Computed properties of In6PAs2Sb3 (Pm)

The starting structure is that of InAs (F-43m), with 1/2 of the As replaced by Sb and 1/6 of the As replaced by P in one ordered arrangement.

We optimised the atoms and lattice with plane-wave PBEsol in our DFT code, keeping the symmetry. For comparison we relaxed it with the machine-learned potential PET-MAD-S 1.6.

Computing times, on virtual CPUs of a shared Intel Xeon (Granite Rapids) server
Method | k-points | One run
PBEsol (our DFT code) | 4×7×3 | 3.2 min on 2 CPUs
SCAN (VASP) | 4×7×3 | not given
HSE06 (our DFT code) | 2×4×2 | 5 min on 4 CPUs
PET-MAD-S 1.6 | n/a | under 1 s on 1 CPU
One run is the wall time to compute the 12-atom cell from scratch, at fixed geometry with those k-points, plus any analysis of its bands, orbitals and charges, which differs between methods.

The formation energy's elemental references include orthorhombic P.

data_In6PAs2Sb3
_symmetry_space_group_name_H-M 'Pm'
_symmetry_Int_Tables_number 6
_cell_length_a 7.679
_cell_length_b 4.431
_cell_length_c 10.858
_cell_angle_alpha 90
_cell_angle_beta 90.03
_cell_angle_gamma 90
loop_
_atom_site_label
_atom_site_fract_x
_atom_site_fract_y
_atom_site_fract_z
P1 0.9982 0 0.0062
As1 0.6712 0 0.3339
As2 0.1636 0.5 0.3218
In1 0.8526 0.5 0.9295
In2 0.6689 0 0.5773
In3 0.5015 0.5 0.2623
In4 0.3119 0 0.9227
In5 0.1642 0.5 0.5631
In6 0.9996 0 0.2444
Sb1 0.8389 0.5 0.6712
Sb2 0.5009 0.5 0.005
Sb3 0.3285 0 0.6628

At 0 K, PBEsol finds no imaginary vibration at the zone centre.

Formation energy (eV/atom): PBEsol gives −0.108, PET-MAD-S 1.6 gives −0.276
Volume per atom (Å³): PBEsol gives 30.79, PET-MAD-S 1.6 gives 31.03
Bulk modulus (GPa): PBEsol gives 49, PET-MAD-S 1.6 gives 50
Shear modulus (GPa): PBEsol gives 23, PET-MAD-S 1.6 gives 23
Highest TO phonon at Γ (cm⁻¹): PBEsol gives 291, PET-MAD-S 1.6 gives 292

It has no band gap in PBEsol.